Relaxed structures: SnSi7C2Ge6

In SnSi7C2Ge6, every Sn atom was replaced by Ta or Pb. Each began in the structure of SnSi7C2Ge6, and the atoms and the lattice relaxed within its symmetry.

SnSi7C2Ge6 (Imm2), relaxed in SG4 (VASP):
{"group": "Imm2", "cell": {"a": 7.337, "b": 7.597, "c": 10.466}, "sites": [["C", "4c", 0.2459, 0.5, 0.8794], ["Ge", "4c", 0.1893, 0, 0.8505], ["Ge", "4d", 0, 0.2543, 0.619], ["Ge", "4d", 0, 0.263, 0.1405], ["Si", "2a", 0, 0, 0.0298], ["Si", "2a", 0, 0, 0.4799], ["Si", "2b", 0, 0.5, 0.9794], ["Si", "8e", 0.2384, 0.2908, 0.7679], ["Sn", "2b", 0, 0.5, 0.4605]]}

SnSi7C2Ge6 (Imm2), relaxed in HSE06 (our DFT code):
{"group": "Imm2", "cell": {"a": 7.541, "b": 7.555, "c": 10.661}, "sites": [["C", "4d", 0, 0.2528, 0.6271], ["Ge", "4c", 0.24, 0, 0.3674], ["Ge", "4c", 0.2496, 0, 0.8717], ["Ge", "4d", 0, 0.2321, 0.1378], ["Si", "2a", 0, 0, 0.5202], ["Si", "2a", 0, 0, 0.9979], ["Si", "2b", 0, 0.5, 0.5222], ["Si", "8e", 0.2167, 0.2515, 0.7364], ["Sn", "2b", 0, 0.5, 0.0062]]}

TaSi7C2Ge6 (Imm2), unstable to distortion according to a learned potential, relaxed in PBEsol (our DFT code):
{"group": "Imm2", "cell": {"a": 7.504, "b": 7.505, "c": 10.464}, "sites": [["C", "4c", 0.249, 0, 0.3752], ["Ge", "4c", 0.2408, 0, 0.8628], ["Ge", "4d", 0, 0.2312, 0.6353], ["Ge", "4d", 0, 0.2524, 0.1249], ["Si", "2a", 0, 0, 0.0005], ["Si", "2a", 0, 0, 0.4689], ["Si", "2b", 0, 0.5, 0.9729], ["Si", "8e", 0.2456, 0.2111, 0.2643], ["Ta", "2b", 0, 0.5, 0.504]]}

TaSi7C2Ge6 (Imm2), unstable to distortion according to a learned potential, relaxed in HSE06 (our DFT code):
{"group": "Imm2", "cell": {"a": 7.499, "b": 7.558, "c": 10.532}, "sites": [["C", "4d", 0, 0.2497, 0.6263], ["Ge", "4c", 0.2336, 0, 0.3651], ["Ge", "4c", 0.2481, 0.5, 0.3741], ["Ge", "4d", 0, 0.2385, 0.1354], ["Si", "2a", 0, 0, 0.5306], ["Si", "2a", 0, 0, 0.9986], ["Si", "2b", 0, 0.5, 0.5265], ["Si", "8e", 0.2129, 0.2463, 0.736], ["Ta", "2b", 0, 0.5, 0.9984]]}

PbSi7C2Ge6 (Imm2), relaxed in PBEsol (our DFT code):
{"group": "Imm2", "cell": {"a": 7.364, "b": 7.443, "c": 10.816}, "sites": [["C", "4c", 0.2471, 0.5, 0.1397], ["Ge", "4c", 0.2262, 0.5, 0.6282], ["Ge", "4d", 0, 0.1662, 0.3442], ["Ge", "4d", 0, 0.2478, 0.8888], ["Pb", "2b", 0, 0.5, 0.4402], ["Si", "2a", 0, 0, 0.0176], ["Si", "2a", 0, 0, 0.5485], ["Si", "2b", 0, 0.5, 0.0366], ["Si", "8e", 0.2368, 0.2214, 0.7388]]}

PbSi7C2Ge6 (Imm2), relaxed in SG4 (VASP):
{"group": "Imm2", "cell": {"a": 7.206, "b": 7.476, "c": 10.77}, "sites": [["C", "4c", 0.249, 0.5, 0.1382], ["Ge", "4c", 0.2115, 0.5, 0.6311], ["Ge", "4d", 0, 0.1629, 0.3408], ["Ge", "4d", 0, 0.2445, 0.8942], ["Pb", "2b", 0, 0.5, 0.4286], ["Si", "2a", 0, 0, 0.0253], ["Si", "2a", 0, 0, 0.5467], ["Si", "2b", 0, 0.5, 0.037], ["Si", "8e", 0.2325, 0.219, 0.7384]]}

PbSi7C2Ge6 (Imm2), relaxed in HSE06 (our DFT code):
{"group": "Imm2", "cell": {"a": 7.39, "b": 7.517, "c": 10.826}, "sites": [["C", "4d", 0, 0.2552, 0.3589], ["Ge", "4c", 0.171, 0, 0.6533], ["Ge", "4c", 0.2486, 0, 0.1158], ["Ge", "4d", 0, 0.2623, 0.8751], ["Pb", "2b", 0, 0.5, 0.0468], ["Si", "2a", 0, 0, 0.4526], ["Si", "2a", 0, 0, 0.987], ["Si", "2b", 0, 0.5, 0.4652], ["Si", "8e", 0.2245, 0.2408, 0.2606]]}
